Relaxed structures: YPd6Zn5

Films of YPd6Zn5 with (010) faces were cut to different thicknesses. Each has the bulk's composition, and bare surfaces. Indices refer to the conventional cell of the ordered crystal (Cmmm). On the tetragonal axes of the simpler crystal in which Zn and Y aren't told apart, (010) is of the type {110}. The in-plane lattice was held at the bulk's, and all atoms relaxed.

YPd6Zn5 (Cmmm), relaxed in PBEsol:
{"group": "Cmmm", "cell": {"a": 4.066, "b": 12.328, "c": 7.083}, "sites": [["Pd", "4l", 0, 0.5, 0.27], ["Pd", "8n", 0, 0.1706, 0.2648], ["Y", "2a", 0, 0, 0], ["Zn", "2d", 0, 0, 0.5], ["Zn", "4i", 0, 0.3222, 0], ["Zn", "4j", 0, 0.3357, 0.5]]}

The (010) surface of YPd6Zn5 (Cmmm), 6.2 Å film, relaxed in r2SCAN:
12
Lattice="7.1189 0 0 0 4.0957 0 0 0 17.3837" pbc="T T F"
Zn 0 0 6.434
Zn 3.559 0 6.56
Pd 1.906 2.048 6.65
Pd 5.213 2.048 6.65
Pd 1.934 0 8.692
Pd 5.185 0 8.692
Y 0 2.048 8.692
Zn 3.559 2.048 8.692
Pd 1.906 2.048 10.734
Pd 5.213 2.048 10.734
Zn 3.559 0 10.824
Zn 0 0 10.95

The (010) surface of YPd6Zn5 (Cmmm), 6.2 Å film, relaxed in PBEsol:
12
Lattice="7.0832 0 0 0 4.0658 0 0 0 17.3837" pbc="T T F"
Zn 0 0 6.459
Zn 3.542 0 6.57
Pd 1.89 2.033 6.669
Pd 5.193 2.033 6.669
Pd 1.919 0 8.692
Pd 5.164 0 8.692
Y 0 2.033 8.692
Zn 3.542 2.033 8.692
Pd 1.89 2.033 10.715
Pd 5.193 2.033 10.715
Zn 3.542 0 10.814
Zn 0 0 10.925

The (010) surface of YPd6Zn5 (Cmmm), 12.3 Å film, relaxed in r2SCAN:
24
Lattice="7.1189 0 0 0 4.0957 0 0 0 23.5478" pbc="T T F"
Zn 0 0 6.401
Zn 3.559 0 6.579
Pd 1.887 2.048 6.606
Pd 5.232 2.048 6.606
Y 0 2.048 8.641
Zn 3.559 2.048 8.637
Pd 1.931 0 8.685
Pd 5.188 0 8.685
Zn 3.559 0 10.725
Pd 1.902 2.048 10.773
Pd 5.217 2.048 10.773
Zn 0 0 10.908
Zn 0 2.048 12.64
Pd 1.902 0 12.774
Pd 5.217 0 12.774
Zn 3.559 2.048 12.822
Y 0 0 14.907
Zn 3.559 0 14.91
Pd 1.931 2.048 14.863
Pd 5.188 2.048 14.863
Pd 1.887 0 16.942
Pd 5.232 0 16.942
Zn 3.559 2.048 16.969
Zn 0 2.048 17.146

The (010) surface of YPd6Zn5 (Cmmm), 12.3 Å film, relaxed in PBEsol:
24
Lattice="7.0832 0 0 0 4.0658 0 0 0 23.5478" pbc="T T F"
Zn 0 0 6.454
Zn 3.542 0 6.604
Pd 1.882 2.033 6.654
Pd 5.201 2.033 6.654
Pd 1.913 0 8.709
Pd 5.17 0 8.709
Y 0 2.033 8.662
Zn 3.542 2.033 8.675
Zn 3.542 0 10.735
Pd 1.88 2.033 10.783
Pd 5.203 2.033 10.783
Zn 0 0 10.895
Zn 0 2.033 12.653
Pd 1.88 0 12.764
Pd 5.203 0 12.764
Zn 3.542 2.033 12.813
Pd 1.913 2.033 14.839
Pd 5.17 2.033 14.839
Y 0 0 14.885
Zn 3.542 0 14.873
Pd 1.882 0 16.894
Pd 5.201 0 16.894
Zn 3.542 2.033 16.944
Zn 0 2.033 17.094

The (010) surface of YPd6Zn5 (Cmmm), 18.5 Å film, relaxed in r2SCAN:
36
Lattice="7.1189 0 0 0 4.0957 0 0 0 29.7118" pbc="T T F"
Zn 0 0 6.381
Zn 3.559 0 6.567
Pd 1.885 2.048 6.58
Pd 5.234 2.048 6.58
Y 0 2.048 8.612
Zn 3.559 2.048 8.61
Pd 1.929 0 8.661
Pd 5.19 0 8.661
Zn 3.559 0 10.695
Pd 1.905 2.048 10.748
Pd 5.214 2.048 10.748
Zn 0 0 10.863
Zn 0 2.048 12.612
Pd 1.888 0 12.734
Pd 5.231 0 12.734
Zn 3.559 2.048 12.808
Y 0 0 14.856
Zn 3.559 0 14.856
Pd 1.938 2.048 14.856
Pd 5.181 2.048 14.856
Zn 3.559 2.048 16.904
Pd 1.888 0 16.978
Pd 5.231 0 16.978
Zn 0 2.048 17.1
Zn 0 0 18.849
Zn 3.559 0 19.016
Pd 1.905 2.048 18.964
Pd 5.214 2.048 18.964
Pd 1.929 0 21.05
Pd 5.19 0 21.05
Y 0 2.048 21.1
Zn 3.559 2.048 21.102
Zn 3.559 0 23.145
Pd 1.885 2.048 23.132
Pd 5.234 2.048 23.132
Zn 0 0 23.331

The (010) surface of YPd6Zn5 (Cmmm), 18.5 Å film, relaxed in PBEsol:
36
Lattice="7.0832 0 0 0 4.0658 0 0 0 29.7118" pbc="T T F"
Zn 0 0 6.458
Zn 3.542 0 6.616
Pd 1.88 2.033 6.654
Pd 5.203 2.033 6.654
Pd 1.911 0 8.709
Pd 5.172 0 8.709
Y 0 2.033 8.66
Zn 3.542 2.033 8.676
Zn 3.542 0 10.73
Pd 1.883 2.033 10.783
Pd 5.2 2.033 10.783
Zn 0 0 10.879
Zn 0 2.033 12.649
Pd 1.87 0 12.753
Pd 5.213 0 12.753
Zn 3.542 2.033 12.823
Y 0 0 14.856
Zn 3.542 0 14.856
Pd 1.917 2.033 14.856
Pd 5.166 2.033 14.856
Zn 3.542 2.033 16.889
Pd 1.87 0 16.959
Pd 5.213 0 16.959
Zn 0 2.033 17.062
Zn 0 0 18.833
Pd 1.883 2.033 18.928
Pd 5.2 2.033 18.928
Zn 3.542 0 18.982
Pd 1.911 0 21.003
Pd 5.172 0 21.003
Zn 3.542 2.033 21.036
Y 0 2.033 21.052
Zn 3.542 0 23.096
Pd 1.88 2.033 23.058
Pd 5.203 2.033 23.058
Zn 0 0 23.254
